Relaxed structures: Mg2Zn2S3Se

In Mg2Zn2S3Se, every Mg atom was replaced by Hg or Pb. Each began in the structure of Mg2Zn2S3Se, and the atoms and the lattice relaxed within its symmetry.

Mg2Zn2S3Se (P3m1), relaxed in BLYP (our DFT code):
{"group": "P3m1", "cell": {"a": 4.048, "c": 13.2}, "sites": [["Mg", "1a", 0, 0, 0.4979], ["Mg", "1c", "2/3", "1/3", 0.75], ["S", "1a", 0, 0, 0.6868], ["S", "1b", "1/3", "2/3", 0.437], ["S", "1c", "2/3", "1/3", 0.9393], ["Se", "1a", 0, 0, 0.1875], ["Zn", "1a", 0, 0, 0.9962], ["Zn", "1b", "1/3", "2/3", 0.2551]]}

Hg2Zn2S3Se (P3m1), relaxed in BLYP (our DFT code):
{"group": "P3m1", "cell": {"a": 4.17, "c": 13.773}, "sites": [["Hg", "1a", 0, 0, 0.4955], ["Hg", "1c", "2/3", "1/3", 0.7608], ["S", "1a", 0, 0, 0.6851], ["S", "1b", "1/3", "2/3", 0.4206], ["S", "1c", "2/3", "1/3", 0.9521], ["Se", "1a", 0, 0, 0.186], ["Zn", "1a", 0, 0, 0.003], ["Zn", "1b", "1/3", "2/3", 0.2469]]}

Hg2Zn2S3Se (P3m1), relaxed in LAK (VASP):
{"group": "P3m1", "cell": {"a": 4.093, "c": 13.604}, "sites": [["Hg", "1a", 0, 0, 0.496], ["Hg", "1c", "2/3", "1/3", 0.7631], ["S", "1a", 0, 0, 0.6851], ["S", "1b", "1/3", "2/3", 0.4184], ["S", "1c", "2/3", "1/3", 0.9534], ["Se", "1a", 0, 0, 0.1853], ["Zn", "1a", 0, 0, 0.0036], ["Zn", "1b", "1/3", "2/3", 0.2451]]}

Pb2Zn2S3Se (P3m1), unstable to distortion according to a learned potential, relaxed in BLYP (our DFT code):
{"group": "P3m1", "cell": {"a": 4.139, "c": 16.012}, "sites": [["Pb", "1a", 0, 0, 0.4801], ["Pb", "1c", "2/3", "1/3", 0.7743], ["S", "1a", 0, 0, 0.6835], ["S", "1b", "1/3", "2/3", 0.3903], ["S", "1c", "2/3", "1/3", 0.9824], ["Se", "1a", 0, 0, 0.1866], ["Zn", "1a", 0, 0, 0.0204], ["Zn", "1b", "1/3", "2/3", 0.2324]]}
